Relaxed structures: Zr3CN2

The C and N atoms of Zr3CN2 were arranged in different patterns on the sites that they share. All patterns used one cell of 12 atoms with 6 of these sites, and the atoms and the lattice relaxed.

Zr3CN2 (P63/mmc), relaxed in PBEsol (VASP):
{"group": "P6_3/mmc", "cell": {"a": 3.196, "c": 16.448}, "sites": [["C", "2a", 0, 0, 0], ["N", "4e", 0, 0, 0.1687], ["Zr", "2c", "1/3", "2/3", 0.25], ["Zr", "4f", "1/3", "2/3", 0.5822]]}

Zr3CN2 (P-3m1), relaxed in r2SCAN (VASP):
{"group": "P-3m1", "cell": {"a": 3.218, "c": 16.615}, "sites": [["C", "2c", 0, 0, 0.168], ["N", "1a", 0, 0, 0], ["N", "1b", 0, 0, 0.5], ["N", "2c", 0, 0, 0.337], ["Zr", "2d", "1/3", "2/3", 0.0847], ["Zr", "2d", "1/3", "2/3", 0.4173], ["Zr", "2d", "1/3", "2/3", 0.751]]}

Zr3CN2 (P-3m1), relaxed in PBEsol (VASP):
{"group": "P-3m1", "cell": {"a": 3.196, "c": 16.457}, "sites": [["C", "2c", 0, 0, 0.1679], ["N", "1a", 0, 0, 0], ["N", "1b", 0, 0, 0.5], ["N", "2c", 0, 0, 0.3368], ["Zr", "2d", "1/3", "2/3", 0.0842], ["Zr", "2d", "1/3", "2/3", 0.4171], ["Zr", "2d", "1/3", "2/3", 0.7507]]}
